Relaxed structures: AuInO2

In AuInO2, every In atom was replaced by Al or Ga. Each began in the structure of AuInO2, and the atoms and the lattice relaxed within its symmetry.

AuGaO2 (P4/mmm), held on the lattice of AuInO2, relaxed in PBE+D3(BJ) (VASP):
{"group": "P4/mmm", "cell": {"a": 3.98, "c": 3.553}, "sites": [["Au", "1b", 0, 0, 0.5], ["Ga", "1c", 0.5, 0.5, 0], ["O", "2f", 0, 0.5, 0]]}
